Computed properties of FeMg6Ge2 (P-62m)

FeMg6Ge2 was modelled from FeAl6Ge2 (P-62m) by replacing Al by Mg.

Method
Our DFT code relaxed the cell in PBEsol, with our DFT code's soft PAW datasets, plane waves to 420 eV, Gaussian smearing of 0.1 eV. A copy was also relaxed with the machine-learned potential MACE-MPA-0 and r2SCAN (our DFT code).

Computing times, on virtual CPUs of a shared AMD EPYC server
Method | k-points | One run
PBEsol (our DFT code) | 6×6×9 | 93 s on 1 CPU
r2SCAN+SOC (VASP) | 6×6×9 | not given
r2SCAN (our DFT code) | 6×6×9 | 85 s on 1 CPU
MACE-MPA-0 | n/a | under 1 s on 1 CPU
One run is the wall time to compute the 9-atom cell from scratch, at fixed geometry with those k-points, plus any analysis of its bands, orbitals and charges, which differs between methods.

The cell's proportions changed by 33% as it relaxed. A machine-learned potential finds that this structure, once disturbed, distorts and gains at least 18 meV per atom. Bulk FeMg6Ge2 was computed with parallel spins. At its relaxed geometry under PBEsol, the lower of two antiparallel starts ends within 15 meV per magnetic atom, so the true order is left open. A review of the runs doubts the spin moment per atom from r2SCAN (our DFT code), as the run may have ended in a false, metastable or unconverged electronic or spin state.

Properties
Property | Method and value
Formation energy (eV/atom) | PBEsol gives −0.020, MACE-MPA-0 gives −0.006, r2SCAN gives 0.006
Spin moment per atom (μB) | PBEsol gives 0.16, r2SCAN gives 0.23
Volume per atom (Å³) | PBEsol gives 18.35, MACE-MPA-0 gives 18.86, r2SCAN gives 18.79
Bulk modulus (GPa) | PBEsol gives 56, MACE-MPA-0 gives 51

It has no band gap in PBEsol, and the states at the Fermi level are mainly Ge p and Fe d.

Stability
At 0 K, PBEsol finds no imaginary vibration at the zone centre, though r2SCAN finds it unstable, with imaginary vibration at the zone centre (down to 271i cm⁻¹).

Structure
data_FeMg6Ge2
_symmetry_space_group_name_H-M 'P-62m'
_symmetry_Int_Tables_number 189
_cell_length_a 7.782
_cell_length_b 7.782
_cell_length_c 3.149
_cell_angle_alpha 90
_cell_angle_beta 90
_cell_angle_gamma 120
loop_
_atom_site_label
_atom_site_fract_x
_atom_site_fract_y
_atom_site_fract_z
Mg1 0 0.3681 0
Mg2 0 0.7261 0.5
Fe1 0 0 0
Ge1 0.3333 0.6667 0.5